Relaxed structures: Ni2Cu5

Biaxial strain was applied to Ni2Cu5 in the (0001) plane. Positive strain is tensile. Indices refer to the conventional cell of the ordered crystal (R-3m). On the cubic axes of the simpler crystal in which Ni and Cu aren't told apart, (0001) is of the type {111}. The atoms and the rest of the lattice relaxed, so that the only stress is the imposed one.

Ni2Cu5 (R-3m), relaxed in LDA (VASP):
{"group": "R-3m", "cell": {"a": 2.464, "c": 42.47}, "sites": [["Cu", "3b", 0, 0, 0.5], ["Cu", "6c", 0, 0, 0.2151], ["Cu", "6c", 0, 0, 0.3574], ["Ni", "6c", 0, 0, 0.0712]]}

Ni2Cu5 (R-3m), -2.4% biaxial strain in the (0001) plane, relaxed in LDA (VASP):
{"group": "R-3m", "cell": {"a": 2.405, "c": 43.197}, "sites": [["Cu", "3b", 0, 0, 0.5], ["Cu", "6c", 0, 0, 0.2151], ["Cu", "6c", 0, 0, 0.3574], ["Ni", "6c", 0, 0, 0.0712]]}

Ni2Cu5 (R-3m), -1.2% biaxial strain in the (0001) plane, relaxed in LDA (VASP):
{"group": "R-3m", "cell": {"a": 2.434, "c": 42.837}, "sites": [["Cu", "3b", 0, 0, 0.5], ["Cu", "6c", 0, 0, 0.2151], ["Cu", "6c", 0, 0, 0.3574], ["Ni", "6c", 0, 0, 0.0712]]}

Ni2Cu5 (R-3m), +1.2% biaxial strain in the (0001) plane, relaxed in LDA (VASP):
{"group": "R-3m", "cell": {"a": 2.493, "c": 42.095}, "sites": [["Cu", "3b", 0, 0, 0.5], ["Cu", "6c", 0, 0, 0.215], ["Cu", "6c", 0, 0, 0.3574], ["Ni", "6c", 0, 0, 0.0712]]}

Ni2Cu5 (R-3m), +2.4% biaxial strain in the (0001) plane, relaxed in LDA (VASP):
{"group": "R-3m", "cell": {"a": 2.523, "c": 41.719}, "sites": [["Cu", "3b", 0, 0, 0.5], ["Cu", "6c", 0, 0, 0.215], ["Cu", "6c", 0, 0, 0.3574], ["Ni", "6c", 0, 0, 0.0712]]}

Ni2Cu5 (R-3m), +2.4% biaxial strain in the (0001) plane, other dimensions held, relaxed in LDA (VASP):
{"group": "R-3m", "cell": {"a": 2.523, "c": 42.47}, "sites": [["Cu", "3b", 0, 0, 0.5], ["Cu", "6c", 0, 0, 0.2151], ["Cu", "6c", 0, 0, 0.3575], ["Ni", "6c", 0, 0, 0.0712]]}
